Monoclinic Ti2SnSSe5 from first principles

Ti2SnSSe5 was built from Hf2SnSSe5 (Cm; itself made from HfSe2 by substitution) by replacing Hf by Ti.

Structure relaxed by r2SCAN+D3(BJ) in the program VASP. Relaxed separately: rev-vdW-DF2 (VASP).

Computing times, on virtual CPUs of a shared Intel Xeon server
Method | k-points | One run
r2SCAN+D3(BJ) (VASP) | 6×6×6 | 4.3 min on 4 CPUs
rev-vdW-DF2 (VASP) | 6×6×6 | 3.9 min on 4 CPUs
SCAN+rVV10 (VASP) | 6×6×6 | 3.2 min on 8 CPUs
One run is the wall time to compute the 9-atom cell from scratch, at fixed geometry with those k-points, plus any analysis of its bands, orbitals and charges, which differs between methods.

The formation energy's elemental references include the S8 molecule. The density of states is a broadened average over interpolated bands, and can be 20% or more from the value at the Fermi level itself.

Formation energy (eV/atom): r2SCAN+D3(BJ) gives −0.988, rev-vdW-DF2 gives −0.860
Volume per atom (Å³): r2SCAN+D3(BJ) gives 23.16, rev-vdW-DF2 gives 22.88
Density of states at E_F (states/eV per atom): r2SCAN+D3(BJ) gives 0.17, rev-vdW-DF2 gives 0.38

It has no band gap in r2SCAN+D3(BJ), and the states at the Fermi level are mainly Se p and Ti d.

The crystal is monoclinic (Cm). Its primitive cell in extended XYZ format, in Å:
9
Lattice="3.1725 -5.4365 -0.0023 3.1725 5.4365 -0.0023 -0.0016 0 6.0415" pbc="T T T"
S 0.094 0 1.399
Se 3.145 1.873 1.542
Se 2.167 3.513 4.528
Se 3.145 -1.873 1.542
Se 1.993 0 4.501
Se 2.167 -3.513 4.528
Sn 4.235 0 5.991
Ti 1.041 -1.757 0.06
Ti 1.041 1.757 0.06